Crystal record: Pd3PtP2Te6 (P-3m1)

Pd3PtP2Te6 was derived from Pd2BiTe3 (P-3m1) by replacing Bi by As, then replacing As by P, then replacing 25% of the Pd by Pt in an ordered pattern.

Structure relaxed by r2SCAN in our DFT code. Also run on that structure: the hybrid HSE06 (our DFT code). Relaxed separately: PBEsol (our DFT code) and the machine-learned potential MACE-MPA-0.

Computing times, on virtual CPUs of a shared AMD EPYC server
Method | k-points | One run
r2SCAN (our DFT code) | 5×5×6 | 80 s on 1 CPU
r2SCAN (VASP) | 5×5×6 | not given
PBEsol (our DFT code) | 5×5×6 | 44 s on 1 CPU
r2SCAN-L (VASP) | 5×5×6 | not given
r2SCAN+D3(BJ)-ATM (our DFT code) | 5×5×6 | 44 s on 1 CPU
HSE06 (our DFT code) | 5×5×6 | 50 s on 8 CPUs
HSE12 (our DFT code) | 5×5×6 | 59 s on 8 CPUs
MACE-MPA-0 | n/a | under 1 s on 1 CPU
One run is the wall time to compute the 12-atom cell from scratch, at fixed geometry with those k-points, plus any analysis of its bands, orbitals and charges, which differs between methods.

The formation energy's elemental references include orthorhombic P. HSE06 tends to make a metal's bands too wide and its moments too large, so a GGA is often nearer to measurement. The density of states is a broadened average over interpolated bands, and can be 20% or more from the value at the Fermi level itself.

Property | r2SCAN | HSE06 | PBEsol | MACE-MPA-0
Formation energy (eV/atom) | −0.222 | n/a | −0.254 | −0.236
Volume per atom (Å³) | 23.52 | n/a | 22.22 | 24.24
Bulk modulus (GPa) | n/a | n/a | n/a | 42
Density of states within 0.4 eV of E_F (states/eV per atom) | 0.38 | 0.30 | 0.38 | n/a

It has no band gap in r2SCAN. It has none in HSE06 or HSE12 either.

At 0 K, MACE-MPA-0 finds no imaginary vibration in a supercell of 24 atoms. Its r2SCAN energy of mixing from Pd2PTe3 and Pt2PTe3 in the P-3m1 structure is +6 meV/atom.

data_Pd3PtP2Te6
_symmetry_space_group_name_H-M 'P-3m1'
_symmetry_Int_Tables_number 164
_cell_length_a 7.952
_cell_length_b 7.952
_cell_length_c 5.153
_cell_angle_alpha 90
_cell_angle_beta 90
_cell_angle_gamma 120
loop_
_atom_site_label
_atom_site_fract_x
_atom_site_fract_y
_atom_site_fract_z
Pt1 0 0 0
Pd1 0 0.5 0
Te1 0.3358 0.1679 0.2705
P1 0.3333 0.6667 0.1785